CsMgZn3Sb3 (Pmm2)

This crystal was modelled from CsCdZn3As3 (Pmm2) by replacing Cd by Mg, then replacing As by Sb.

Method
We optimised the atoms and lattice with plane-wave r2SCAN, keeping the symmetry. For comparison we relaxed it with PBEsol and the machine-learned potential MACE-MPA-0.

Computing times, on virtual CPUs of a shared Intel Xeon server
Method | k-points | One run
r2SCAN | 9×9×4 | 5.8 min on 2 CPUs
PBEsol | 9×9×4 | 3.3 min on 2 CPUs
HSE06 | 9×9×4 | 3.1 min on 12 CPUs
MACE-MPA-0 | n/a | under 1 s on 1 CPU
One run is the wall time to compute the 8-atom cell from scratch, at fixed geometry with those k-points, plus any analysis of its bands, orbitals and charges, which differs between methods.

Properties
Method | Formation energy (eV/atom) | Volume per atom (Å³) | Highest TO phonon at Γ (cm⁻¹)
r2SCAN | −0.340 | 28.94 | 263
PBEsol | −0.223 | 27.82 | 258
MACE-MPA-0 | −0.259 | 30.09 | 238

It has no band gap in r2SCAN. It has none in HSE06 either.

Stability
At 0 K, r2SCAN finds a vibration that is very soft or unstable.

Structure
The crystal is orthorhombic, Pmm2 (No. 25), with a = 4.462 Å, b = 4.532 Å, c = 11.448 Å. Its sites are Zn 1b (0, 1/2, 0.3471), 1b (0, 1/2, 0.6605), 1c (1/2, 0, 0.6590); Sb 1a (0, 0, 0.5097), 1d (1/2, 1/2, 0.2142), 1d (1/2, 1/2, 0.7888); Mg 1c (1/2, 0, 0.3536); Cs 1a (0, 0, 0.0015). Mg has 4 Sb at 2.77 to 2.86 Å; Zn has 4 Sb at 2.67 to 2.93 Å.